Relaxed structures: RbAu3Se2

Biaxial strain was applied to RbAu3Se2 in the (0001) plane. Positive strain is tensile. The atoms and the rest of the lattice relaxed, so that the only stress is the imposed one.

RbAu3Se2 (P-3m1), relaxed in PBEsol (VASP):
{"group": "P-3m1", "cell": {"a": 6.012, "c": 5.372}, "sites": [["Au", "3e", 0, 0.5, 0], ["Rb", "1b", 0, 0, 0.5], ["Se", "2d", "1/3", "2/3", 0.6761]]}

RbAu3Se2 (P-3m1), relaxed in revPBE (SIESTA):
{"group": "P-3m1", "cell": {"a": 6.35, "c": 5.682}, "sites": [["Au", "3e", 0, 0.5, 0], ["Rb", "1b", 0, 0, 0.5], ["Se", "2d", "1/3", "2/3", 0.6916]]}

RbAu3Se2 (P-3m1), +1.2% biaxial strain in the (0001) plane, relaxed in PBEsol (VASP):
{"group": "P-3m1", "cell": {"a": 6.085, "c": 5.267}, "sites": [["Au", "3e", 0, 0.5, 0], ["Rb", "1b", 0, 0, 0.5], ["Se", "2d", "1/3", "2/3", 0.6747]]}

RbAu3Se2 (P-3m1), +1.2% biaxial strain in the (0001) plane, relaxed in revPBE (SIESTA):
{"group": "P-3m1", "cell": {"a": 6.425, "c": 5.582}, "sites": [["Au", "3e", 0, 0.5, 0], ["Rb", "1b", 0, 0, 0.5], ["Se", "2d", "1/3", "2/3", 0.691]]}

RbAu3Se2 (P-3m1), +2.4% biaxial strain in the (0001) plane, relaxed in PBEsol (VASP):
{"group": "P-3m1", "cell": {"a": 6.157, "c": 5.173}, "sites": [["Au", "3e", 0, 0.5, 0], ["Rb", "1b", 0, 0, 0.5], ["Se", "2d", "1/3", "2/3", 0.6739]]}

RbAu3Se2 (P-3m1), +2.4% biaxial strain in the (0001) plane, relaxed in revPBE (SIESTA):
{"group": "P-3m1", "cell": {"a": 6.501, "c": 5.531}, "sites": [["Au", "3e", 0, 0.5, 0], ["Rb", "1b", 0, 0, 0.5], ["Se", "2d", "1/3", "2/3", 0.6933]]}

RbAu3Se2 (P-3m1), +3.6% biaxial strain in the (0001) plane, relaxed in PBEsol (VASP):
{"group": "P-3m1", "cell": {"a": 6.229, "c": 5.09}, "sites": [["Au", "3e", 0, 0.5, 0], ["Rb", "1b", 0, 0, 0.5], ["Se", "2d", "1/3", "2/3", 0.6739]]}

RbAu3Se2 (P-3m1), +3.6% biaxial strain in the (0001) plane, relaxed in revPBE (SIESTA):
{"group": "P-3m1", "cell": {"a": 6.577, "c": 5.478}, "sites": [["Au", "3e", 0, 0.5, 0], ["Rb", "1b", 0, 0, 0.5], ["Se", "2d", "1/3", "2/3", 0.6955]]}

RbAu3Se2 (P-3m1), +3.6% biaxial strain in the (0001) plane, other dimensions held, relaxed in PBEsol (VASP):
{"group": "P-3m1", "cell": {"a": 6.229, "c": 5.371}, "sites": [["Au", "3e", 0, 0.5, 0], ["Rb", "1b", 0, 0, 0.5], ["Se", "2d", "1/3", "2/3", 0.6906]]}

RbAu3Se2 (P-3m1), +3.6% biaxial strain in the (0001) plane, other dimensions held, relaxed in revPBE (SIESTA):
{"group": "P-3m1", "cell": {"a": 6.577, "c": 5.684}, "sites": [["Au", "3e", 0, 0.5, 0], ["Rb", "1b", 0, 0, 0.5], ["Se", "2d", "1/3", "2/3", 0.7065]]}
